Relaxed structures: TaMoSe4

Superlattices of TaMoSe4 and TaMoS4 were built with (0001) interfaces. Each has n planes of Se and then n of S, and n was varied. Each stands free: its atoms and lattice relaxed, so the two kinds of layer share one in-plane lattice. The two pure crystals are given unstrained, in the same structure.

TaMoSe2S2 (P-6m2), 2 + 2 superlattice, relaxed in rev-vdW-DF2 (Quantum ESPRESSO):
{"group": "P-6m2", "cell": {"a": 3.307, "c": 12.631}, "sites": [["Mo", "1f", "2/3", "1/3", 0.5], ["S", "2h", "1/3", "2/3", 0.3791], ["Se", "2i", "2/3", "1/3", 0.1363], ["Ta", "1c", "1/3", "2/3", 0]]}

TaMoSe2S2 (P3m1), 4 + 4 superlattice, relaxed in rev-vdW-DF2 (Quantum ESPRESSO):
{"group": "P3m1", "cell": {"a": 3.308, "c": 25.245}, "sites": [["Mo", "1a", 0, 0, 0.2544], ["Mo", "1a", 0, 0, 0.7457], ["S", "1a", 0, 0, 0.4336], ["S", "1a", 0, 0, 0.5581], ["S", "1c", "2/3", "1/3", 0.194], ["S", "1c", "2/3", "1/3", 0.3149], ["Se", "1a", 0, 0, 0.0723], ["Se", "1a", 0, 0, 0.9359], ["Se", "1c", "2/3", "1/3", 0.6797], ["Se", "1c", "2/3", "1/3", 0.8116], ["Ta", "1c", "2/3", "1/3", 0.0041], ["Ta", "1c", "2/3", "1/3", 0.4958]]}
